Relaxed structures: ZnS

Biaxial strain was applied to ZnS in the (001) plane. Positive strain is tensile. The atoms and the rest of the lattice relaxed, so that the only stress is the imposed one.

ZnS (F-43m), -1.5% biaxial strain in the (001) plane, relaxed in PBE (Quantum ESPRESSO):
{"group": "I-4m2", "cell": {"a": 3.785, "c": 5.53}, "sites": [["S", "2c", 0, 0.5, 0.25], ["Zn", "2a", 0, 0, 0]]}

ZnS (F-43m), +1.5% biaxial strain in the (001) plane, relaxed in PBE (Quantum ESPRESSO):
{"group": "I-4m2", "cell": {"a": 3.901, "c": 5.339}, "sites": [["S", "2c", 0, 0.5, 0.25], ["Zn", "2a", 0, 0, 0]]}

ZnS (F-43m), +3% biaxial strain in the (001) plane, relaxed in PBE (Quantum ESPRESSO):
{"group": "I-4m2", "cell": {"a": 3.958, "c": 5.241}, "sites": [["S", "2c", 0, 0.5, 0.25], ["Zn", "2a", 0, 0, 0]]}

ZnS (F-43m), +3% biaxial strain in the (001) plane, other dimensions held, relaxed in PBE (Quantum ESPRESSO):
{"group": "I-4m2", "cell": {"a": 3.958, "c": 5.435}, "sites": [["S", "2c", 0, 0.5, 0.25], ["Zn", "2a", 0, 0, 0]]}
